Relaxed structures: AgLiO

In AgLiO at 2.5 GPa, every Li atom was replaced by Na, In or Au. Each began in the structure of AgLiO, and the atoms and the lattice relaxed at 2.5 GPa within its symmetry.

AgInO (P4/mmm), at 2.5 GPa, relaxed in PBEsol (VASP) (doubtful):
{"group": "P4/mmm", "cell": {"a": 3.319, "c": 4.472}, "sites": [["Ag", "1b", 0, 0, 0.5], ["In", "1c", 0.5, 0.5, 0], ["O", "1a", 0, 0, 0]]}
